Relaxed structures: NbNi9Al2

A uniaxial stress strained NbNi9Al2 along [100]. Positive strain is tensile. The atoms and the rest of the lattice relaxed, so that the only stress is the imposed one.

NbNi9Al2 (P4/mmm), relaxed in PBEsol (VASP):
{"group": "P4/mmm", "cell": {"a": 3.569, "c": 10.555}, "sites": [["Al", "2g", 0, 0, 0.3392], ["Nb", "1a", 0, 0, 0], ["Ni", "1c", 0.5, 0.5, 0], ["Ni", "2e", 0, 0.5, 0.5], ["Ni", "2h", 0.5, 0.5, 0.3363], ["Ni", "4i", 0, 0.5, 0.171]]}

NbNi9Al2 (P4/mmm), relaxed in r2SCAN (VASP):
{"group": "P4/mmm", "cell": {"a": 3.584, "c": 10.554}, "sites": [["Al", "2g", 0, 0, 0.3397], ["Nb", "1a", 0, 0, 0], ["Ni", "1c", 0.5, 0.5, 0], ["Ni", "2e", 0, 0.5, 0.5], ["Ni", "2h", 0.5, 0.5, 0.3368], ["Ni", "4i", 0, 0.5, 0.172]]}

NbNi9Al2 (P4/mmm), relaxed in optB88-vdW (SIESTA):
{"group": "P4/mmm", "cell": {"a": 3.619, "c": 10.73}, "sites": [["Al", "2g", 0, 0, 0.3387], ["Nb", "1a", 0, 0, 0], ["Ni", "1c", 0.5, 0.5, 0], ["Ni", "2e", 0, 0.5, 0.5], ["Ni", "2h", 0.5, 0.5, 0.336], ["Ni", "4i", 0, 0.5, 0.1703]]}

NbNi9Al2 (P4/mmm), -1.5% uniaxial strain along [100], relaxed in PBEsol (VASP):
{"group": "Pmmm", "cell": {"a": 3.516, "b": 3.586, "c": 10.625}, "sites": [["Al", "2q", 0, 0, 0.3392], ["Nb", "1a", 0, 0, 0], ["Ni", "1d", 0.5, 0, 0.5], ["Ni", "1f", 0.5, 0.5, 0], ["Ni", "1g", 0, 0.5, 0.5], ["Ni", "2r", 0, 0.5, 0.1707], ["Ni", "2s", 0.5, 0, 0.1711], ["Ni", "2t", 0.5, 0.5, 0.3361]]}

NbNi9Al2 (P4/mmm), -1.5% uniaxial strain along [100], relaxed in optB88-vdW (SIESTA):
{"group": "Pmmm", "cell": {"a": 3.564, "b": 3.641, "c": 10.787}, "sites": [["Al", "2q", 0, 0, 0.3388], ["Nb", "1a", 0, 0, 0], ["Ni", "1d", 0.5, 0, 0.5], ["Ni", "1f", 0.5, 0.5, 0], ["Ni", "1g", 0, 0.5, 0.5], ["Ni", "2r", 0, 0.5, 0.17], ["Ni", "2s", 0.5, 0, 0.1708], ["Ni", "2t", 0.5, 0.5, 0.336]]}

NbNi9Al2 (P4/mmm), -0.75% uniaxial strain along [100], relaxed in PBEsol (VASP):
{"group": "Pmmm", "cell": {"a": 3.543, "b": 3.577, "c": 10.59}, "sites": [["Al", "2q", 0, 0, 0.3392], ["Nb", "1a", 0, 0, 0], ["Ni", "1d", 0.5, 0, 0.5], ["Ni", "1f", 0.5, 0.5, 0], ["Ni", "1g", 0, 0.5, 0.5], ["Ni", "2r", 0, 0.5, 0.1709], ["Ni", "2s", 0.5, 0, 0.1711], ["Ni", "2t", 0.5, 0.5, 0.3362]]}

NbNi9Al2 (P4/mmm), -0.75% uniaxial strain along [100], relaxed in optB88-vdW (SIESTA):
{"group": "Pmmm", "cell": {"a": 3.591, "b": 3.63, "c": 10.759}, "sites": [["Al", "2q", 0, 0, 0.3387], ["Nb", "1a", 0, 0, 0], ["Ni", "1d", 0.5, 0, 0.5], ["Ni", "1f", 0.5, 0.5, 0], ["Ni", "1g", 0, 0.5, 0.5], ["Ni", "2r", 0, 0.5, 0.1701], ["Ni", "2s", 0.5, 0, 0.1706], ["Ni", "2t", 0.5, 0.5, 0.336]]}

NbNi9Al2 (P4/mmm), +0.75% uniaxial strain along [100], relaxed in PBEsol (VASP):
{"group": "Pmmm", "cell": {"a": 3.562, "b": 3.596, "c": 10.522}, "sites": [["Al", "2q", 0, 0, 0.3392], ["Nb", "1a", 0, 0, 0], ["Ni", "1d", 0.5, 0, 0.5], ["Ni", "1f", 0.5, 0.5, 0], ["Ni", "1g", 0, 0.5, 0.5], ["Ni", "2r", 0, 0.5, 0.171], ["Ni", "2s", 0.5, 0, 0.1712], ["Ni", "2t", 0.5, 0.5, 0.3364]]}

NbNi9Al2 (P4/mmm), +0.75% uniaxial strain along [100], relaxed in optB88-vdW (SIESTA):
{"group": "Pmmm", "cell": {"a": 3.61, "b": 3.646, "c": 10.7}, "sites": [["Al", "2q", 0, 0, 0.3388], ["Nb", "1a", 0, 0, 0], ["Ni", "1d", 0.5, 0, 0.5], ["Ni", "1f", 0.5, 0.5, 0], ["Ni", "1g", 0, 0.5, 0.5], ["Ni", "2r", 0, 0.5, 0.1701], ["Ni", "2s", 0.5, 0, 0.1706], ["Ni", "2t", 0.5, 0.5, 0.3361]]}

NbNi9Al2 (P4/mmm), +1.5% uniaxial strain along [100], relaxed in PBEsol (VASP):
{"group": "Pmmm", "cell": {"a": 3.555, "b": 3.623, "c": 10.49}, "sites": [["Al", "2q", 0, 0, 0.3393], ["Nb", "1a", 0, 0, 0], ["Ni", "1d", 0.5, 0, 0.5], ["Ni", "1f", 0.5, 0.5, 0], ["Ni", "1g", 0, 0.5, 0.5], ["Ni", "2r", 0, 0.5, 0.171], ["Ni", "2s", 0.5, 0, 0.1714], ["Ni", "2t", 0.5, 0.5, 0.3365]]}

NbNi9Al2 (P4/mmm), +1.5% uniaxial strain along [100], relaxed in r2SCAN (VASP):
{"group": "Pmmm", "cell": {"a": 3.571, "b": 3.638, "c": 10.482}, "sites": [["Al", "2q", 0, 0, 0.3398], ["Nb", "1a", 0, 0, 0], ["Ni", "1d", 0.5, 0, 0.5], ["Ni", "1f", 0.5, 0.5, 0], ["Ni", "1g", 0, 0.5, 0.5], ["Ni", "2r", 0, 0.5, 0.172], ["Ni", "2s", 0.5, 0, 0.1723], ["Ni", "2t", 0.5, 0.5, 0.337]]}

NbNi9Al2 (P4/mmm), +1.5% uniaxial strain along [100], relaxed in optB88-vdW (SIESTA):
{"group": "Pmmm", "cell": {"a": 3.605, "b": 3.673, "c": 10.663}, "sites": [["Al", "2q", 0, 0, 0.3389], ["Nb", "1a", 0, 0, 0], ["Ni", "1d", 0.5, 0, 0.5], ["Ni", "1f", 0.5, 0.5, 0], ["Ni", "1g", 0, 0.5, 0.5], ["Ni", "2r", 0, 0.5, 0.1701], ["Ni", "2s", 0.5, 0, 0.1709], ["Ni", "2t", 0.5, 0.5, 0.3363]]}

NbNi9Al2 (P4/mmm), +1.5% uniaxial strain along [100], other dimensions held, relaxed in PBEsol (VASP):
{"group": "Pmmm", "cell": {"a": 3.569, "b": 3.623, "c": 10.555}, "sites": [["Al", "2q", 0, 0, 0.3392], ["Nb", "1a", 0, 0, 0], ["Ni", "1d", 0.5, 0, 0.5], ["Ni", "1f", 0.5, 0.5, 0], ["Ni", "1g", 0, 0.5, 0.5], ["Ni", "2r", 0, 0.5, 0.1708], ["Ni", "2s", 0.5, 0, 0.171], ["Ni", "2t", 0.5, 0.5, 0.3364]]}

NbNi9Al2 (P4/mmm), +1.5% uniaxial strain along [100], other dimensions held, relaxed in optB88-vdW (SIESTA):
{"group": "Pmmm", "cell": {"a": 3.619, "b": 3.673, "c": 10.73}, "sites": [["Al", "2q", 0, 0, 0.3388], ["Nb", "1a", 0, 0, 0], ["Ni", "1d", 0.5, 0, 0.5], ["Ni", "1f", 0.5, 0.5, 0], ["Ni", "1g", 0, 0.5, 0.5], ["Ni", "2r", 0, 0.5, 0.1699], ["Ni", "2s", 0.5, 0, 0.1707], ["Ni", "2t", 0.5, 0.5, 0.336]]}
